Crystal record: ScGaAl6N8 (C2/m)

This crystal was derived from YGaAl6N8 (C2/m; itself made from YSc3N4 by substitution) by replacing Y by Sc.

How was it computed?
Structure relaxed by PBEsol in the program VASP. Relaxed separately: the machine-learned potential MACE-MPA-0 and SCAN (VASP).

Computing times, on virtual CPUs of a shared server
Method | k-points | One run
PBEsol (VASP) | 7×7×3 | 4 min on 1 CPU
SCAN (VASP) | 7×7×3 | 2.5 min on 4 CPUs
MACE-MPA-0 | n/a | 1.1 s on 1 CPU
One run is the wall time to compute the 16-atom cell from scratch, at fixed geometry with those k-points, plus any analysis of its bands, orbitals and charges, which differs between methods.

Where are the atoms?
The crystal is monoclinic, C2/m (No. 12), with a = 9.215 Å, b = 4.177 Å, c = 8.230 Å, β = 116.5°. Its sites are N 2b (0, 1/2, 0), 4i (0.261, 0, 0.131), 4i (0.000, 0, 0.258), 4i (0.258, 0, 0.629), 2d (0, 1/2, 1/2); Al 4i (0.750, 0, 0.128), 4i (0.500, 0, 0.253), 4i (0.252, 0, 0.378); Ga 2c (0, 0, 1/2); Sc 2a (0, 0, 0). Sc has 6 N at 2.09 to 2.15 Å; Al has 6 N at 1.97 to 2.09 Å; Ga has 6 N at 1.99 to 2.13 Å.

What is known of its stability?
At 0 K, MACE-MPA-0 finds no imaginary vibration in a supercell of 64 atoms.

What does the calculation predict?
Property | Method and value
Band gap (eV) | PBEsol gives 2.56, SCAN gives 3.14
Formation energy (eV/atom) | PBEsol gives −1.278, MACE-MPA-0 gives −1.126
Volume per atom (Å³) | PBEsol gives 8.86, MACE-MPA-0 gives 9.06, SCAN gives 8.81
Bulk modulus (GPa) | MACE-MPA-0 gives 229
Harmonic-mean electron mass (m_e) | PBEsol gives 0.637
Harmonic-mean hole mass (m_e) | PBEsol gives 0.53

In PBEsol the gap is indirect; the valence edge is mainly N p; the conduction edge is mainly Sc d.